Orthorhombic LuInS3 from first principles

This crystal was built from ScInS3 (Cmc21) by replacing Sc by Lu.

r2SCAN+D3(BJ): meta-GGA DFT (VASP), gave the structure
HSE06+D3(BJ): hybrid DFT (VASP), at the r2SCAN+D3(BJ) geometry
rev-vdW-DF2: plane-wave DFT (VASP), relaxed for itself

Computing times, on virtual CPUs of a shared AMD EPYC server
Method | k-points | One run
r2SCAN+D3(BJ) (VASP) | 7×4×7 | 5.1 min on 4 CPUs
rev-vdW-DF2 (VASP) | 7×4×7 | 2.2 min on 6 CPUs
r2SCAN (VASP) | 7×4×7 | 9.3 min on 2 CPUs
HSE06+D3(BJ) (VASP) | 4×3×4 | 24 min on 16 CPUs
One run is the wall time to compute the 10-atom cell from scratch, at fixed geometry with those k-points, plus any analysis of its bands, orbitals and charges, which differs between methods. Semilocal runs correct the energies, forces and stresses of HSE06+D3(BJ) (VASP) for a coarse k-mesh, and a single run's time leaves them out.

The formation energy's elemental references include the S8 molecule. Optical values are for the mean permittivity over polarisations, from direct transitions, broadened by 0.1 eV or more, and lack excitons, local fields and phonons. They have a k-mesh of their own (10×6×10), which can leave them a few per cent off. For HSE06+D3(BJ) they come from the transitions of r2SCAN+D3(BJ), all moved by the difference between the direct gaps, which can jump by a few tenths of an eV where that gap changes its k-point or its bands. The onset of absorption is not the band gap. In tests on known crystals, it was typically 23% too low in PBEsol and 8% too low in r2SCAN, but 9% too high with the hybrid HSE06. The HSE06+D3(BJ) k-mesh is coarse, which can put its gap about 0.05 eV off.

data_LuInS3
_symmetry_space_group_name_H-M 'Cmc21'
_symmetry_Int_Tables_number 36
_cell_length_a 3.967
_cell_length_b 19.391
_cell_length_c 6.448
_cell_angle_alpha 90
_cell_angle_beta 90
_cell_angle_gamma 90
loop_
_atom_site_label
_atom_site_fract_x
_atom_site_fract_y
_atom_site_fract_z
S1 0 0.0586 0.2602
S2 0 0.7219 0.2424
S3 0 0.3937 0.3081
Lu1 0 0.1691 0.9982
In1 0 0.6061 0.4358

Property | Method and value
Band gap (eV) | r2SCAN+D3(BJ) gives 2.33, HSE06+D3(BJ) gives 2.95, rev-vdW-DF2 gives 1.71
Formation energy (eV/atom) | r2SCAN+D3(BJ) gives −1.582, rev-vdW-DF2 gives −1.385
Volume per atom (Å³) | r2SCAN+D3(BJ) gives 24.80, rev-vdW-DF2 gives 24.89
Onset of strong absorption (10 per μm), in eV | r2SCAN+D3(BJ) gives 3.43, HSE06+D3(BJ) gives 3.95, rev-vdW-DF2 gives 2.82

In r2SCAN+D3(BJ) the gap is direct; the valence edge is mainly S p; the conduction edge is mainly In s, S p and S s.

At 0 K, the machine-learned potential PET-OMAD-S+D3(BJ) finds no imaginary vibration in a supercell of 80 atoms.